Relaxed structures: ZrGeO4

In ZrGeO4, every Zr atom was replaced by Sn or Hf. Each began in the structure of ZrGeO4, and the atoms and the lattice relaxed within its symmetry.

ZrGeO4 (I41/a), relaxed in LDA (GPAW):
{"group": "I4_1/a", "origin": 2, "cell": {"a": 4.831, "c": 10.413}, "sites": [["Ge", "4a", 0, 0.25, 0.125], ["O", "16f", 0.1766, 0.4823, 0.791], ["Zr", "4b", 0, 0.25, 0.625]]}

SnGeO4 (I41/a), relaxed in PBEsol (VASP):
{"group": "I4_1/a", "origin": 2, "cell": {"a": 4.825, "c": 10.715}, "sites": [["Ge", "4a", 0, 0.25, 0.125], ["O", "16f", 0.1838, 0.485, 0.7929], ["Sn", "4b", 0, 0.25, 0.625]]}

SnGeO4 (I41/a), relaxed in LDA (GPAW):
{"group": "I4_1/a", "origin": 2, "cell": {"a": 4.787, "c": 10.56}, "sites": [["Ge", "4a", 0, 0.25, 0.125], ["O", "16f", 0.1864, 0.4842, 0.7917], ["Sn", "4b", 0, 0.25, 0.625]]}

HfGeO4 (I41/a), relaxed in LDA (GPAW):
{"group": "I4_1/a", "origin": 2, "cell": {"a": 4.823, "c": 10.367}, "sites": [["Ge", "4a", 0, 0.25, 0.125], ["Hf", "4b", 0, 0.25, 0.625], ["O", "16f", 0.176, 0.4811, 0.7908]]}
